Relaxed structures: WMoS2Te2

In WMoS2Te2, one S atom in 8 (next to 3 W) was replaced by P or Se. All runs used one cell of 24 atoms, in which the atoms and the lattice relaxed.

P substituting for S (next to 3 W) in WMoS2Te2 (P3m1), 1 in 8, relaxed in PBE+D3(BJ) (VASP):
{"group": "P3m1", "cell": {"a": 6.666, "c": 12.599}, "sites": [["Mo", "1a", 0, 0, 0.2394], ["Mo", "3d", 0.5001, 0.0003, 0.2398], ["P", "1a", 0, 0, 0.619], ["S", "1b", "1/3", "2/3", 0.1241], ["S", "3d", 0.3337, 0.1668, 0.1236], ["S", "3d", 0.5003, 0.0006, 0.6206], ["Te", "1a", 0, 0, 0.8883], ["Te", "1b", "1/3", "2/3", 0.3915], ["Te", "3d", 0.0013, 0.5007, 0.8893], ["Te", "3d", 0.3319, 0.166, 0.392], ["W", "1b", "1/3", "2/3", 0.7358], ["W", "3d", 0.3328, 0.1664, 0.7353]]}

Se substituting for S (next to 3 W) in WMoS2Te2 (P3m1), 1 in 8, relaxed in PBE+D3(BJ) (VASP):
{"group": "P3m1", "cell": {"a": 6.653, "c": 12.867}, "sites": [["Mo", "1a", 0, 0, 0.2375], ["Mo", "3d", 0.0002, 0.5001, 0.2369], ["S", "1b", "1/3", "2/3", 0.1227], ["S", "3d", 0.0003, 0.5002, 0.6254], ["S", "3d", 0.3328, 0.1664, 0.1228], ["Se", "1a", 0, 0, 0.6139], ["Te", "1a", 0, 0, 0.8879], ["Te", "1b", "1/3", "2/3", 0.3863], ["Te", "3d", 0.0006, 0.5003, 0.8915], ["Te", "3d", 0.3345, 0.1673, 0.3859], ["W", "1b", "1/3", "2/3", 0.741], ["W", "3d", 0.3384, 0.1692, 0.741]]}
